Crystal record: WGeO4 (Pmn21)

This crystal was derived from SnSiO4 (Pmn21; itself made from SnO2 by substitution) by replacing Si by Ge, then replacing Sn by W.

Method
Structure relaxed by PBE in the program VASP. Relaxed separately: the machine-learned potential CHGNet 0.3.0.

Computing times, on virtual CPUs of a shared server
Method | k-points | One run
PBE (VASP) | 10×3×6 | 4.5 min on 2 CPUs
CHGNet 0.3.0 | n/a | under 1 s on 1 CPU
One run is the wall time to compute the 12-atom cell from scratch, at fixed geometry with those k-points, plus any analysis of its bands, orbitals and charges, which differs between methods.

The density of states is a broadened average over interpolated bands, and can be 20% or more from the value at the Fermi level itself.

Structure
The crystal is orthorhombic (Pmn21). Its primitive cell in fractional coordinates:
a, b, c = 2.814, 9.511, 4.76 Å; α, β, γ = 90°, 90°, 90°
O 0 0.7868 0.6951
O 0 0.4791 0.2583
O 0.5 0.5209 0.7583
O 0.5 0.7408 0.2161
O 0 0.2592 0.7161
O 0 0.9813 0.3339
O 0.5 0.0187 0.8339
O 0.5 0.2132 0.1951
Ge 0 0.1163 0.0044
Ge 0.5 0.8837 0.5044
W 0 0.6343 0.9922
W 0.5 0.3657 0.4922

Properties
Formation energy (eV/atom): PBE gives −1.709
Volume per atom (Å³): PBE gives 10.62, CHGNet 0.3.0 gives 11.12
Bulk modulus (GPa): CHGNet 0.3.0 gives 154
Density of states within 0.4 eV of E_F (states/eV per atom): PBE gives 0.16

It has no band gap in PBE, and the states at the Fermi level are mainly W d.

Stability
At 0 K, CHGNet 0.3.0 finds no imaginary vibration in a supercell of 48 atoms.